Relaxed structures: Ti2Nb2CN3

Films of Ti2Nb2CN3 with (110) faces were cut to different thicknesses. Each has the bulk's composition, and bare surfaces. The in-plane lattice was held at the bulk's, and all atoms relaxed.

Ti2Nb2CN3 (P4/mmm), relaxed in r2SCAN+D3(BJ):
{"group": "P4/mmm", "cell": {"a": 3.066, "c": 8.663}, "sites": [["C", "1a", 0, 0, 0], ["N", "1b", 0, 0, 0.5], ["N", "2h", 0.5, 0.5, 0.2511], ["Nb", "2g", 0, 0, 0.2458], ["Ti", "1c", 0.5, 0.5, 0], ["Ti", "1d", 0.5, 0.5, 0.5]]}

The (110) surface of Ti2Nb2CN3 (P4/mmm), 4.3 Å film, relaxed in r2SCAN:
16
Lattice="8.6943 0 0 0 4.3541 0 0 0 15.1614" pbc="T T F"
N 2.194 0 6.431
N 6.501 0 6.431
C 0 2.177 6.376
N 4.347 2.177 6.504
Ti 0 0 6.578
Ti 4.347 0 6.624
Nb 2.112 2.177 6.603
Nb 6.583 2.177 6.603
Ti 4.347 2.177 8.538
Nb 2.112 0 8.558
Nb 6.583 0 8.558
Ti 0 2.177 8.583
N 4.347 0 8.657
N 2.194 2.177 8.73
N 6.501 2.177 8.73
C 0 0 8.785

The (110) surface of Ti2Nb2CN3 (P4/mmm), 4.3 Å film, relaxed in PBEsol:
16
Lattice="8.6371 0 0 0 4.3227 0 0 0 15.1614" pbc="T T F"
N 2.171 0 6.434
N 6.466 0 6.434
C 0 2.161 6.415
N 4.319 2.161 6.488
Ti 0 0 6.58
Ti 4.319 0 6.627
Nb 2.122 2.161 6.612
Nb 6.515 2.161 6.612
Nb 2.122 0 8.55
Nb 6.515 0 8.55
Ti 4.319 2.161 8.534
Ti 0 2.161 8.581
C 0 0 8.747
N 4.319 0 8.674
N 2.171 2.161 8.727
N 6.466 2.161 8.727

The (110) surface of Ti2Nb2CN3 (P4/mmm), 4.3 Å film, relaxed in r2SCAN+D3(BJ):
16
Lattice="8.6633 0 0 0 4.3366 0 0 0 15.1614" pbc="T T F"
N 2.186 0 6.428
N 6.477 0 6.428
C 0 2.168 6.371
N 4.332 2.168 6.497
Ti 0 0 6.579
Ti 4.332 0 6.623
Nb 2.107 2.168 6.603
Nb 6.556 2.168 6.603
Ti 4.332 2.168 8.538
Nb 2.107 0 8.558
Nb 6.556 0 8.558
Ti 0 2.168 8.582
N 4.332 0 8.664
N 2.186 2.168 8.734
N 6.477 2.168 8.734
C 0 0 8.79

The (110) surface of Ti2Nb2CN3 (P4/mmm), 6.5 Å film, relaxed in r2SCAN:
24
Lattice="8.6943 0 0 0 4.3541 0 0 0 17.3228" pbc="T T F"
N 2.207 0 6.393
N 6.488 0 6.393
C 0 2.177 6.373
N 4.347 2.177 6.468
Ti 0 0 6.609
Nb 2.111 2.177 6.638
Nb 6.583 2.177 6.638
Ti 4.347 0 6.68
C 0 0 8.661
Nb 2.164 0 8.661
N 4.347 0 8.661
Nb 6.53 0 8.661
Ti 0 2.177 8.661
N 2.17 2.177 8.661
Ti 4.347 2.177 8.661
N 6.525 2.177 8.661
Ti 4.347 0 10.643
Ti 0 0 10.714
Nb 2.111 2.177 10.684
Nb 6.583 2.177 10.684
N 2.207 0 10.93
N 6.488 0 10.93
C 0 2.177 10.95
N 4.347 2.177 10.855

The (110) surface of Ti2Nb2CN3 (P4/mmm), 6.5 Å film, relaxed in PBEsol:
24
Lattice="8.6371 0 0 0 4.3227 0 0 0 17.3228" pbc="T T F"
N 2.185 0 6.405
N 6.453 0 6.405
C 0 2.161 6.399
N 4.319 2.161 6.458
Ti 0 0 6.618
Ti 4.319 0 6.689
Nb 2.118 2.161 6.65
Nb 6.519 2.161 6.65
C 0 0 8.661
Nb 2.155 0 8.661
N 4.319 0 8.661
Nb 6.482 0 8.661
Ti 0 2.161 8.661
N 2.15 2.161 8.661
Ti 4.319 2.161 8.661
N 6.487 2.161 8.661
Ti 4.319 0 10.634
Ti 0 0 10.704
Nb 2.118 2.161 10.672
Nb 6.519 2.161 10.672
N 2.185 0 10.918
N 6.453 0 10.918
C 0 2.161 10.924
N 4.319 2.161 10.865

The (110) surface of Ti2Nb2CN3 (P4/mmm), 6.5 Å film, relaxed in r2SCAN+D3(BJ):
24
Lattice="8.6633 0 0 0 4.3366 0 0 0 17.3228" pbc="T T F"
N 2.198 0 6.392
N 6.465 0 6.392
C 0 2.168 6.372
N 4.332 2.168 6.463
Ti 0 0 6.609
Nb 2.108 2.168 6.639
Nb 6.556 2.168 6.639
Ti 4.332 0 6.68
C 0 0 8.661
Nb 2.157 0 8.661
N 4.332 0 8.661
Nb 6.506 0 8.661
Ti 0 2.168 8.661
N 2.162 2.168 8.661
Ti 4.332 2.168 8.661
N 6.501 2.168 8.661
Ti 4.332 0 10.643
Ti 0 0 10.714
Nb 2.108 2.168 10.684
Nb 6.556 2.168 10.684
N 2.198 0 10.931
N 6.465 0 10.931
N 4.332 2.168 10.86
C 0 2.168 10.951

The (110) surface of Ti2Nb2CN3 (P4/mmm), 8.6 Å film, relaxed in r2SCAN:
32
Lattice="8.6943 0 0 0 4.3541 0 0 0 19.4842" pbc="T T F"
N 2.215 0 6.345
N 6.48 0 6.345
C 0 2.177 6.36
N 4.347 2.177 6.512
Ti 0 0 6.553
Ti 4.347 0 6.643
Nb 2.126 2.177 6.59
Nb 6.568 2.177 6.59
C 0 0 8.633
Nb 2.141 0 8.557
N 4.347 0 8.648
Nb 6.553 0 8.557
Ti 0 2.177 8.668
N 2.173 2.177 8.68
Ti 4.347 2.177 8.701
N 6.521 2.177 8.68
Ti 0 0 10.816
N 2.173 0 10.804
Ti 4.347 0 10.783
N 6.521 0 10.804
N 4.347 2.177 10.836
C 0 2.177 10.851
Nb 2.141 2.177 10.927
Nb 6.553 2.177 10.927
Ti 4.347 2.177 12.841
Nb 2.126 0 12.895
Nb 6.568 0 12.895
Ti 0 2.177 12.931
N 4.347 0 12.973
C 0 0 13.124
N 2.215 2.177 13.139
N 6.48 2.177 13.139

The (110) surface of Ti2Nb2CN3 (P4/mmm), 8.6 Å film, relaxed in PBEsol:
32
Lattice="8.6371 0 0 0 4.3227 0 0 0 19.4842" pbc="T T F"
N 2.193 0 6.379
N 6.444 0 6.379
C 0 2.161 6.401
N 4.319 2.161 6.504
Ti 0 0 6.583
Nb 2.13 2.161 6.617
Nb 6.507 2.161 6.617
Ti 4.319 0 6.662
C 0 0 8.643
Nb 2.135 0 8.591
Nb 6.502 0 8.591
N 4.319 0 8.659
Ti 0 2.161 8.687
N 2.154 2.161 8.683
Ti 4.319 2.161 8.699
N 6.483 2.161 8.683
Ti 0 0 10.797
N 2.154 0 10.802
Ti 4.319 0 10.785
N 6.483 0 10.802
C 0 2.161 10.841
N 4.319 2.161 10.825
Nb 2.135 2.161 10.893
Nb 6.502 2.161 10.893
Ti 4.319 2.161 12.822
Nb 2.13 0 12.867
Nb 6.507 0 12.867
Ti 0 2.161 12.902
N 4.319 0 12.98
C 0 0 13.083
N 2.193 2.161 13.105
N 6.444 2.161 13.105

The (110) surface of Ti2Nb2CN3 (P4/mmm), 8.6 Å film, relaxed in r2SCAN+D3(BJ):
32
Lattice="8.6633 0 0 0 4.3366 0 0 0 19.4842" pbc="T T F"
N 2.206 0 6.346
N 6.457 0 6.346
C 0 2.168 6.362
N 4.332 2.168 6.512
Ti 0 0 6.558
Ti 4.332 0 6.648
Nb 2.12 2.168 6.595
Nb 6.543 2.168 6.595
C 0 0 8.636
Nb 2.135 0 8.56
Nb 6.528 0 8.56
N 4.332 0 8.651
Ti 0 2.168 8.67
N 2.166 2.168 8.684
Ti 4.332 2.168 8.706
N 6.497 2.168 8.684
Ti 0 0 10.814
N 2.166 0 10.8
Ti 4.332 0 10.778
N 6.497 0 10.8
C 0 2.168 10.848
N 4.332 2.168 10.833
Nb 2.135 2.168 10.924
Nb 6.528 2.168 10.924
Ti 4.332 2.168 12.837
Nb 2.12 0 12.89
Nb 6.543 0 12.89
Ti 0 2.168 12.926
N 4.332 0 12.972
C 0 0 13.122
N 2.206 2.168 13.138
N 6.457 2.168 13.138

The (110) surface of Ti2Nb2CN3 (P4/mmm), 10.8 Å film, relaxed in r2SCAN:
40
Lattice="8.6943 0 0 0 4.3541 0 0 0 21.6455" pbc="T T F"
N 2.211 0 6.374
N 6.483 0 6.374
C 0 2.177 6.363
N 4.347 2.177 6.481
Ti 0 0 6.569
Nb 2.123 2.177 6.614
Nb 6.571 2.177 6.614
Ti 4.347 0 6.664
C 0 0 8.638
Nb 2.142 0 8.618
Nb 6.552 0 8.618
N 4.347 0 8.686
Ti 0 2.177 8.671
N 2.175 2.177 8.663
Ti 4.347 2.177 8.685
N 6.519 2.177 8.663
Ti 0 0 10.823
N 2.173 0 10.823
Ti 4.347 0 10.823
N 6.521 0 10.823
C 0 2.177 10.823
Nb 2.133 2.177 10.823
N 4.347 2.177 10.823
Nb 6.561 2.177 10.823
C 0 0 13.007
Nb 2.142 0 13.028
N 4.347 0 12.96
Nb 6.552 0 13.028
Ti 0 2.177 12.974
N 2.175 2.177 12.982
Ti 4.347 2.177 12.961
N 6.519 2.177 12.982
Ti 4.347 0 14.981
Nb 2.123 2.177 15.031
Nb 6.571 2.177 15.031
Ti 0 0 15.077
N 4.347 2.177 15.164
N 2.211 0 15.271
N 6.483 0 15.271
C 0 2.177 15.282

The (110) surface of Ti2Nb2CN3 (P4/mmm), 10.8 Å film, relaxed in PBEsol:
40
Lattice="8.6371 0 0 0 4.3227 0 0 0 21.6455" pbc="T T F"
N 2.188 0 6.404
N 6.449 0 6.404
C 0 2.161 6.408
N 4.319 2.161 6.477
Ti 0 0 6.599
Nb 2.128 2.161 6.644
Nb 6.509 2.161 6.644
Ti 4.319 0 6.688
Nb 2.139 0 8.644
Nb 6.498 0 8.644
C 0 0 8.654
N 4.319 0 8.7
Ti 0 2.161 8.689
N 2.156 2.161 8.677
Ti 4.319 2.161 8.688
N 6.481 2.161 8.677
Ti 0 0 10.823
N 2.157 0 10.823
Ti 4.319 0 10.823
N 6.48 0 10.823
C 0 2.161 10.823
Nb 2.133 2.161 10.823
N 4.319 2.161 10.823
Nb 6.504 2.161 10.823
N 4.319 0 12.945
C 0 0 12.992
Nb 2.139 0 13.002
Nb 6.498 0 13.002
Ti 0 2.161 12.956
N 2.156 2.161 12.968
Ti 4.319 2.161 12.958
N 6.481 2.161 12.968
Ti 0 0 15.047
Ti 4.319 0 14.957
Nb 2.128 2.161 15.001
Nb 6.509 2.161 15.001
N 2.188 0 15.241
N 6.449 0 15.241
C 0 2.161 15.238
N 4.319 2.161 15.168

The (110) surface of Ti2Nb2CN3 (P4/mmm), 10.8 Å film, relaxed in r2SCAN+D3(BJ):
40
Lattice="8.6633 0 0 0 4.3366 0 0 0 21.6455" pbc="T T F"
N 2.203 0 6.379
N 6.46 0 6.379
C 0 2.168 6.37
N 4.332 2.168 6.486
Ti 0 0 6.578
Nb 2.118 2.168 6.623
Nb 6.545 2.168 6.623
Ti 4.332 0 6.673
C 0 0 8.644
Nb 2.137 0 8.625
Nb 6.527 0 8.625
N 4.332 0 8.692
Ti 0 2.168 8.679
N 2.167 2.168 8.669
Ti 4.332 2.168 8.694
N 6.496 2.168 8.669
Ti 0 0 10.823
N 2.167 0 10.823
Ti 4.332 0 10.823
N 6.497 0 10.823
C 0 2.168 10.823
Nb 2.128 2.168 10.823
N 4.332 2.168 10.823
Nb 6.535 2.168 10.823
C 0 0 13.001
Nb 2.137 0 13.021
N 4.332 0 12.953
Nb 6.527 0 13.021
Ti 0 2.168 12.967
N 2.167 2.168 12.976
Ti 4.332 2.168 12.952
N 6.496 2.168 12.976
Ti 4.332 0 14.973
Nb 2.118 2.168 15.023
Nb 6.545 2.168 15.023
Ti 0 0 15.068
N 4.332 2.168 15.16
N 2.203 0 15.267
N 6.46 0 15.267
C 0 2.168 15.275
